Relaxed structures: Ga2Al4PNAs4

Shear strain was applied to Ga2Al4PNAs4 between [001] and [010]. The strain is the decrease of the right angle between them, in hundredths of a radian. Indices refer to the conventional cell of the ordered crystal (Cm). Only the atoms relaxed in the strained cells.

Ga2Al4PNAs4 (Cm), relaxed in HSE06 (our DFT code):
{"group": "Cm", "cell": {"a": 6.634, "b": 11.531, "c": 6.629, "beta": 109.02}, "sites": [["Al", "4b", 0.4813, 0.363, 0.5172], ["Al", "4b", 0.4988, 0.164, 0.0052], ["As", "4b", 0.3727, 0.1697, 0.621], ["As", "4b", 0.3793, 0.3402, 0.1285], ["Ga", "2a", 0.0438, 0.5, 0.51], ["Ga", "2a", 0.49, 0.5, 0.9511], ["N", "2a", 0.3791, 0.5, 0.62], ["P", "2a", 0.3729, 0, 0.1252]]}

Ga2Al4PNAs4 (Cm), relaxed in LDA (CP2K):
{"group": "Cm", "cell": {"a": 6.571, "b": 11.436, "c": 6.565, "beta": 108.95}, "sites": [["Al", "4b", 0.4815, 0.363, 0.5171], ["Al", "4b", 0.4991, 0.1639, 0.005], ["As", "4b", 0.3725, 0.1699, 0.6206], ["As", "4b", 0.3796, 0.34, 0.1289], ["Ga", "2a", 0.0433, 0.5, 0.5096], ["Ga", "2a", 0.4902, 0.5, 0.9518], ["N", "2a", 0.3787, 0.5, 0.6202], ["P", "2a", 0.3724, 0, 0.1252]]}

Ga2Al4PNAs4 (Cm), +1.5% shear strain between [001] and [010], relaxed in HSE06 (our DFT code):
12
Lattice="-6.6289 -0.0496 -0.0022 2.158 0.0161 6.2728 -1.0357 5.7571 -3.1364" pbc="T T T"
Al -6.56 3.829 0.005
Ga -0.303 -0.003 0.063
Al -3.151 1.564 0.116
N -2.259 -0.017 0.757
As -5.506 1.792 0.757
As -2.205 3.79 0.798
P -5.481 5.718 0.796
Ga -2.264 -0.014 2.86
Al -5.501 1.854 3.143
Al -2.049 4.178 3.252
As -1.148 1.947 3.934
As -4.404 3.88 3.891

Ga2Al4PNAs4 (Cm), +1.5% shear strain between [001] and [010], relaxed in PBEsol (our DFT code):
12
Lattice="-6.6124 -0.0496 -0.0003 2.1508 0.0161 6.2591 -1.0322 5.7541 -3.1295" pbc="T T T"
Ga -1.334 5.751 -3.065
Al -6.542 3.829 0.008
Al -3.142 1.564 0.116
N -2.247 -0.017 0.761
As -5.493 1.787 0.753
As -2.206 3.789 0.795
P -5.461 5.715 0.803
Ga -2.259 -0.013 2.853
Al -5.489 1.851 3.139
Al -2.043 4.177 3.244
As -1.155 1.945 3.925
As -4.394 3.88 3.88

Ga2Al4PNAs4 (Cm), +1.5% shear strain between [001] and [010], relaxed in r2SCAN (our DFT code):
12
Lattice="-6.6246 -0.0496 -0.0006 2.1552 0.0161 6.2709 -1.0343 5.7569 -3.1355" pbc="T T T"
Al -6.556 3.828 0.006
Ga -0.294 -0.003 0.062
Al -3.15 1.567 0.115
N -2.259 -0.017 0.755
As -5.503 1.793 0.759
As -2.204 3.791 0.797
P -5.478 5.718 0.797
Ga -2.262 -0.014 2.866
Al -5.499 1.855 3.143
Al -2.05 4.174 3.251
As -1.148 1.946 3.932
As -4.403 3.879 3.892

Ga2Al4PNAs4 (Cm), +1.5% shear strain between [001] and [010], relaxed in LDA (CP2K):
12
Lattice="-6.5656 -0.0492 0.0005 2.1349 0.016 6.2141 -1.0245 5.7099 -3.1071" pbc="T T T"
Ga -1.32 5.707 -3.046
Al -6.498 3.799 0.005
Al -3.121 1.552 0.116
As -5.453 1.779 0.75
N -2.235 -0.017 0.754
As -2.186 3.758 0.793
P -5.429 5.671 0.793
Ga -2.245 -0.013 2.838
Al -5.453 1.837 3.114
Al -2.031 4.144 3.222
As -1.142 1.933 3.899
As -4.361 3.845 3.854

Ga2Al4PNAs4 (Cm), +3% shear strain between [001] and [010], relaxed in HSE06 (our DFT code):
12
Lattice="-6.6289 -0.0992 -0.0022 2.158 0.0323 6.2728 -0.9924 5.7491 -3.1364" pbc="T T T"
Ga -1.295 5.744 -3.074
Al -6.527 3.784 0.005
Al -3.141 1.549 0.115
N -2.259 -0.034 0.757
As -5.496 1.742 0.758
As -2.172 3.772 0.798
P -5.437 5.671 0.796
Ga -2.263 -0.028 2.859
Al -5.49 1.816 3.144
Al -2.016 4.171 3.251
As -1.137 1.937 3.933
As -4.371 3.838 3.891

Ga2Al4PNAs4 (Cm), +3% shear strain between [001] and [010], relaxed in PBEsol (our DFT code):
12
Lattice="-6.6124 -0.0992 -0.0003 2.1508 0.0323 6.2591 -0.989 5.746 -3.1295" pbc="T T T"
Ga -1.291 5.739 -3.066
Al -6.509 3.783 0.006
Al -3.132 1.549 0.117
N -2.247 -0.033 0.761
As -5.484 1.735 0.754
As -2.172 3.772 0.795
P -5.418 5.668 0.803
Ga -2.26 -0.027 2.853
Al -5.479 1.814 3.14
Al -2.01 4.171 3.244
As -1.145 1.935 3.925
As -4.36 3.837 3.878

Ga2Al4PNAs4 (Cm), +3% shear strain between [001] and [010], relaxed in r2SCAN (our DFT code):
12
Lattice="-6.6246 -0.0992 -0.0006 2.1552 0.0323 6.2709 -0.991 5.7488 -3.1355" pbc="T T T"
Ga -1.286 5.743 -3.074
Al -6.524 3.783 0.006
Al -3.14 1.552 0.115
N -2.259 -0.034 0.755
As -5.492 1.743 0.76
As -2.171 3.773 0.798
P -5.434 5.671 0.797
Ga -2.262 -0.028 2.866
Al -5.488 1.818 3.144
Al -2.017 4.167 3.25
As -1.137 1.936 3.932
As -4.371 3.837 3.892

Ga2Al4PNAs4 (Cm), +3% shear strain between [001] and [010], relaxed in LDA (CP2K):
12
Lattice="-6.5656 -0.0984 0.0005 2.1349 0.032 6.2141 -0.9816 5.7019 -3.1071" pbc="T T T"
Ga -1.277 5.695 -3.047
Al -6.466 3.754 0.004
Al -3.111 1.537 0.116
N -2.235 -0.033 0.754
As -5.443 1.728 0.751
As -2.152 3.74 0.793
P -5.386 5.624 0.793
Ga -2.245 -0.026 2.838
Al -5.442 1.8 3.115
Al -1.998 4.138 3.222
As -1.132 1.923 3.9
As -4.328 3.802 3.853

Ga2Al4PNAs4 (Cm), +4.5% shear strain between [001] and [010], relaxed in HSE06 (our DFT code):
12
Lattice="-6.6289 -0.1489 -0.0022 2.158 0.0484 6.2728 -0.949 5.741 -3.1364" pbc="T T T"
Ga -1.253 5.733 -3.074
Al -6.495 3.738 0.004
Al -3.131 1.533 0.115
N -2.259 -0.051 0.757
As -5.485 1.691 0.759
As -2.138 3.754 0.799
P -5.394 5.623 0.796
Ga -2.264 -0.041 2.859
Al -5.478 1.779 3.145
Al -1.984 4.164 3.251
As -1.126 1.927 3.933
As -4.338 3.795 3.89

Ga2Al4PNAs4 (Cm), +4.5% shear strain between [001] and [010], relaxed in PBEsol (our DFT code):
12
Lattice="-6.6124 -0.1488 -0.0003 2.1508 0.0484 6.2591 -0.9458 5.738 -3.1295" pbc="T T T"
Ga -1.249 5.727 -3.066
Al -6.477 3.737 0.005
Al -3.122 1.534 0.117
N -2.247 -0.05 0.761
As -5.474 1.684 0.755
As -2.138 3.754 0.796
P -5.375 5.62 0.803
Ga -2.26 -0.04 2.852
Al -5.468 1.777 3.14
Al -1.978 4.165 3.244
As -1.135 1.926 3.925
As -4.326 3.793 3.877

Ga2Al4PNAs4 (Cm), +4.5% shear strain between [001] and [010], relaxed in r2SCAN (our DFT code):
12
Lattice="-6.6246 -0.1488 -0.0006 2.1552 0.0484 6.2709 -0.9477 5.7407 -3.1354" pbc="T T T"
Ga -1.243 5.733 -3.074
N -3.207 5.689 -2.38
Al -6.493 3.737 0.006
Al -3.13 1.536 0.115
As -5.482 1.693 0.761
As -2.137 3.755 0.798
P -5.391 5.623 0.797
Ga -2.262 -0.042 2.865
Al -5.476 1.78 3.144
Al -1.985 4.159 3.25
As -1.126 1.926 3.932
As -4.338 3.794 3.891

Ga2Al4PNAs4 (Cm), +4.5% shear strain between [001] and [010], relaxed in LDA (CP2K):
12
Lattice="-6.5656 -0.1476 0.0005 2.1349 0.048 6.2141 -0.9387 5.6939 -3.1071" pbc="T T T"
Ga -1.235 5.684 -3.047
Al -6.434 3.708 0.003
Al -3.101 1.522 0.117
N -2.235 -0.05 0.754
As -5.433 1.677 0.752
As -2.119 3.722 0.794
P -5.343 5.577 0.793
Ga -2.245 -0.04 2.838
Al -5.431 1.763 3.116
Al -1.966 4.132 3.222
As -1.122 1.914 3.9
As -4.294 3.76 3.852
